Magnetic moments of Cs2Mn3SiF12 (R-3m)

The starting structure is that of Cs2Cu3SnF12 (R-3m), with Cu replaced by Mn, and Sn replaced by Si.

VASP relaxed the atoms and the lattice in PBE+U, with PBE PAW potentials (F, Si, Mn_pv, Cs_sv), a 520 eV cutoff, Gaussian smearing of 0.05 eV, U = 3.9 eV on Mn d and 4×4×4 k-points along the computed cell's own vectors. r2SCAN was run once at that geometry, with no U, from the same starting spins. The spins are collinear and spin–orbit coupling is left out, so no moment has an orbital part. An atom's moment is the part within a sphere round it, so the atoms' moments needn't add up to the cell's. In a test, such moments on V to Ni lay typically 0.2 to 0.4 μB from measured ordered moments. In a test, a search of spin orders like the one below ended with antiparallel spins for three in four known antiferromagnets, and with parallel ones for seven in eight ferromagnets.

Computing times, on virtual CPUs of a shared server
Method | k-points | Work | Runs | Total CPU time
PBE+U (VASP) | 4×4×4 | 1 cell of 18 atoms, relaxed | 5 | 3 h
r2SCAN (VASP) | 4×4×4 | 1 cell of 18 atoms, fixed geometry | 1 | 1.8 h
A total includes any relaxation, mostly from another method's geometry, and further runs for band edges, spin states, other properties or references, whose cells and meshes can differ.

The PBE+U formation energy is against the pure elements, each relaxed by the same method but with no U on Mn. It includes the fitted corrections of Wang et al. (2021) that the Materials Project uses: −0.462 eV for each F and −1.668 eV for each Mn. In a test on known compounds, such values lay typically 0.05 eV per atom from measured enthalpies, and over 0.18 in one case of ten. It doesn't show whether the crystal is stable against other compounds.

The crystal is trigonal (R-3m). Its 18-atom cell in extended XYZ format, in Å:
18
Lattice="3.7943 2.1907 6.1658 -3.7943 2.1907 6.1658 0 -4.3813 6.1658" pbc="T T T"
F 1.5 0.866 5.518
F 0 -1.732 5.518
F -1.5 0.866 5.518
F -1.5 -0.866 12.98
F 0 1.732 12.98
F 1.5 -0.866 12.98
F -1.22 -0.705 8.273
F 0 1.409 8.273
F 1.22 -0.705 8.273
F 1.22 0.705 10.224
F 0 -1.409 10.224
F -1.22 0.705 10.224
Si 0 0 9.249
Mn 0 2.191 6.166
Mn 1.897 -1.095 6.166
Mn -1.897 -1.095 6.166
Cs 0 0 2.294
Cs 0 0 16.204

Spin moments in μB, in the same order of atoms:
PBE+U: 0.04 0.00 0.00 0.04 0.00 0.00 −0.01 0.01 0.01 −0.01 0.01 0.01 0.00 4.68 4.68 −4.67 0.00 0.00
r2SCAN: 0.06 0.00 0.00 0.06 0.00 0.00 −0.02 0.02 0.02 −0.02 0.02 0.02 0.00 4.62 4.62 −4.61 0.00 0.00

Net spin moment of the 18-atom cell: PBE+U gives 5.00 μB, r2SCAN gives 5.00 μB
Formation energy: PBE+U gives −3.185 eV/atom
Volume: PBE+U gives 17.08 Å³ per atom

In PBE+U the state given has antiparallel spins that don't cancel, and a gap at the computed k-points. Its spins started with sizes of 5 μB on Mn. The crystal was first relaxed from a start with parallel spins, and one other pattern of signs was then tried at that geometry. That lay 8 meV per atom of Mn below the first state, so it was relaxed in its turn and is the one given. The first had parallel spins, with a net moment of 15.00 μB for this cell. So small a difference leaves the true order open. The relaxation kept the symmetry of the atoms and their starting spins. Any distortions of under 0.02 Å were then averaged out.